Relaxed structures: CaHBr2

In CaHBr2, one Br atom in 16 (site 2 of 2) was replaced by S or Te. All runs used one cell of 32 atoms, in which the atoms and the lattice relaxed.

CaHBr2 (P-1), relaxed in HSE06:
{"group": "P-1", "cell": {"a": 4.288, "b": 7.43, "c": 10.057, "alpha": 68.59, "beta": 79.35, "gamma": 90.0}, "sites": [["Br", "2i", 0.1775, 0.3328, 0.1675], ["Br", "2i", 0.323, 0.1653, 0.8316], ["Ca", "2i", 0.2494, 0.7494, 0.0013], ["H", "2i", 0.0541, 0.4597, 0.507]]}

CaHBr2 (P-1), relaxed in PBEsol:
{"group": "P-1", "cell": {"a": 4.203, "b": 7.284, "c": 9.731, "alpha": 111.71, "beta": 99.35, "gamma": 90.02}, "sites": [["Br", "2i", 0.185, 0.3295, 0.8266], ["Br", "2i", 0.316, 0.168, 0.1746], ["Ca", "2i", 0.2492, 0.7492, 0.9984], ["H", "2i", 0.0519, 0.4559, 0.489]]}

CaHBr2 (P-1), relaxed in r2SCAN:
{"group": "P-1", "cell": {"a": 4.257, "b": 7.378, "c": 9.848, "alpha": 111.67, "beta": 100.18, "gamma": 90.03}, "sites": [["Br", "2i", 0.1798, 0.3304, 0.8275], ["Br", "2i", 0.3212, 0.1675, 0.1734], ["Ca", "2i", 0.2492, 0.7493, 0.9986], ["H", "2i", 0.0518, 0.4583, 0.4911]]}

Te substituting for Br (site 2 of 2) in CaHBr2 (P-1), 1 in 16, spin-polarized, relaxed in HSE06:
32
Lattice="-2.4581 3.749 9.6053 8.717 -7.432 -0.1921 8.7358 7.4111 -0.1051" pbc="T T T"
Ca 9.83 -5.571 -0.149
Ca 12.057 -1.84 -0.146
Ca 9.814 1.851 -0.106
Ca 5.464 1.841 0.022
Ca 7.596 5.586 -0.029
Br 5.479 -2.91 1.197
Br 16.348 0.665 1.276
Br 9.904 -3.092 1.396
Br 7.711 0.561 1.432
Br 12.078 0.672 1.353
Br 9.797 4.33 1.44
Br 3.265 0.565 1.508
Br 5.494 4.342 1.559
H 13.777 1.733 4.362
H 9.416 1.651 4.502
H 5.275 1.532 4.635
H 0.288 1.574 4.551
H 5.905 1.93 4.617
H 14.318 2.169 4.631
H 10.053 1.949 4.748
H 0.798 1.932 4.962
Te 2.973 3.039 7.757
Br 5.234 -0.611 7.914
Br 9.541 -0.571 7.934
Br 11.701 3.138 7.858
Br 7.479 3.162 7.903
Br 9.443 6.807 7.887
Br -1.526 3.173 8.056
Br 5.137 6.854 8.05
Ca 11.729 5.659 9.325
Ca 5.377 1.889 9.399
Ca 0.62 1.894 9.482

Te substituting for Br (site 2 of 2) in CaHBr2 (P-1), 1 in 16, spin-polarized, relaxed in r2SCAN:
32
Lattice="-2.3947 3.7533 9.1975 8.6501 -7.3625 -0.174 8.6714 7.3431 -0.0295" pbc="T T T"
Ca 9.741 -5.512 -0.113
Ca 11.963 -1.83 -0.097
Ca 9.745 1.842 -0.049
Ca 7.533 5.526 0.024
Ca 5.418 1.793 0.096
Br 5.428 -2.893 1.234
Br 9.812 -3.058 1.447
Br 11.98 0.659 1.425
Br 16.202 0.65 1.371
Br 7.664 0.557 1.513
Br 9.716 4.293 1.518
Br 3.208 0.564 1.574
Br 5.44 4.294 1.618
H 13.703 1.72 4.23
H 0.33 1.576 4.333
H 5.288 1.55 4.428
H 9.411 1.6 4.385
H 5.928 1.927 4.413
H 14.244 2.114 4.548
H 9.957 2.046 4.619
H 0.811 1.939 4.768
Te 2.998 3.049 7.316
Br 5.238 -0.542 7.517
Br 11.661 3.149 7.498
Br 7.472 3.182 7.531
Br 9.426 6.812 7.54
Br 9.529 -0.547 7.57
Br -1.466 3.194 7.64
Br 5.13 6.811 7.689
Ca 5.367 1.936 9.033
Ca 11.68 5.646 8.989
Ca 0.668 1.943 9.097
